Relaxed structures: CaIn2As2

One point defect at a time was put into CaIn2As2: In-on-Ca antisite; Li interstitial. The perfect cell has 30 atoms. Its lattice was held, and the atoms relaxed.

CaIn2As2 (P63/mmc), relaxed in PBE (GPAW):
{"group": "P6_3/mmc", "cell": {"a": 4.218, "c": 17.876}, "sites": [["As", "4f", "1/3", "2/3", 0.1027], ["Ca", "2a", 0, 0, 0], ["In", "4f", "1/3", "2/3", 0.6712]]}

A neutral In-on-Ca antisite in CaIn2As2 (P63/mmc), 30-atom cell, spin-polarized, relaxed in PBE (GPAW):
{"group": "P-31m", "cell": {"a": 7.305, "c": 17.876}, "sites": [["As", "6k", 0, 0.3287, 0.1019], ["As", "6k", 0, 0.3335, 0.3977], ["Ca", "1b", 0, 0, 0.5], ["Ca", "2c", "1/3", "2/3", 0], ["Ca", "2d", "1/3", "2/3", 0.5], ["In", "1a", 0, 0, 0], ["In", "6k", 0, 0.3335, 0.671], ["In", "6k", 0, 0.3343, 0.8288]]}

A neutral Li interstitial in CaIn2As2 (P63/mmc), 30-atom cell, spin-polarized, relaxed in PBE (GPAW):
{"group": "P-62m", "cell": {"a": 7.305, "c": 17.876}, "sites": [["As", "2e", 0, 0, 0.1463], ["As", "4h", "1/3", "2/3", 0.1515], ["As", "6i", 0, 0.3334, 0.352], ["Ca", "6i", 0, 0.6681, 0.2532], ["In", "2e", 0, 0, 0.4214], ["In", "4h", "1/3", "2/3", 0.4213], ["In", "6i", 0, 0.3461, 0.081], ["Li", "1a", 0, 0, 0]]}
